Relaxed structures: MgHfFe2Pt2

Biaxial strain was applied to MgHfFe2Pt2 in the (001) plane. Positive strain is tensile. Indices refer to the conventional cell of the ordered crystal (Imm2). The atoms and the rest of the lattice relaxed, so that the only stress is the imposed one.

MgHfFe2Pt2 (Imm2), -1% biaxial strain in the (001) plane, spin-polarized, relaxed in PBE (VASP):
{"group": "Imm2", "cell": {"a": 4.781, "b": 5.325, "c": 7.349}, "sites": [["Fe", "4c", 0.2489, 0, 0.627], ["Hf", "2b", 0, 0.5, 0.7527], ["Mg", "2a", 0, 0, 0.9906], ["Pt", "4d", 0, 0.2508, 0.3763]]}

MgHfFe2Pt2 (Imm2), +1% biaxial strain in the (001) plane, spin-polarized, relaxed in PBE (VASP):
{"group": "Imm2", "cell": {"a": 4.877, "b": 5.433, "c": 7.204}, "sites": [["Fe", "4c", 0.2488, 0, 0.6267], ["Hf", "2b", 0, 0.5, 0.7543], ["Mg", "2a", 0, 0, 0.9912], ["Pt", "4d", 0, 0.2505, 0.3755]]}

MgHfFe2Pt2 (Imm2), +2% biaxial strain in the (001) plane, spin-polarized, relaxed in PBE (VASP):
{"group": "Imm2", "cell": {"a": 4.926, "b": 5.487, "c": 7.133}, "sites": [["Fe", "4c", 0.249, 0, 0.6265], ["Hf", "2b", 0, 0.5, 0.7548], ["Mg", "2a", 0, 0, 0.9915], ["Pt", "4d", 0, 0.2503, 0.3753]]}

MgHfFe2Pt2 (Imm2), +2% biaxial strain in the (001) plane, other dimensions held, spin-polarized, relaxed in PBE (VASP):
{"group": "Imm2", "cell": {"a": 4.926, "b": 5.487, "c": 7.276}, "sites": [["Fe", "4c", 0.249, 0, 0.6267], ["Hf", "2b", 0, 0.5, 0.7546], ["Mg", "2a", 0, 0, 0.9908], ["Pt", "4d", 0, 0.2503, 0.3756]]}
